Relaxed structures: SrScS2

The Sr and Sc atoms of SrScS2 were arranged in different patterns on the sites that they share. All patterns used one cell of 16 atoms with 8 of these sites, and the atoms and the lattice relaxed.

SrScS2 (P4/mmm), relaxed in r2SCAN:
{"group": "P4/mmm", "cell": {"a": 3.991, "c": 5.63}, "sites": [["S", "1b", 0, 0, 0.5], ["S", "1c", 0.5, 0.5, 0], ["Sc", "1d", 0.5, 0.5, 0.5], ["Sr", "1a", 0, 0, 0]]}

SrScS2 (P4/mmm), relaxed in PBEsol:
{"group": "P4/mmm", "cell": {"a": 3.938, "c": 5.551}, "sites": [["S", "1b", 0, 0, 0.5], ["S", "1c", 0.5, 0.5, 0], ["Sc", "1d", 0.5, 0.5, 0.5], ["Sr", "1a", 0, 0, 0]]}

SrScS2 (Imma), C2/m order, relaxed in PBEsol:
{"group": "Imma", "cell": {"a": 7.78, "b": 11.083, "c": 7.891}, "sites": [["S", "4e", 0, 0.25, 0.0265], ["S", "4e", 0, 0.25, 0.4782], ["S", "8g", 0.25, 0.0127, 0.25], ["Sc", "4b", 0, 0, 0.5], ["Sc", "4c", 0.25, 0.25, 0.25], ["Sr", "4a", 0, 0, 0], ["Sr", "4d", 0.25, 0.25, 0.75]]}
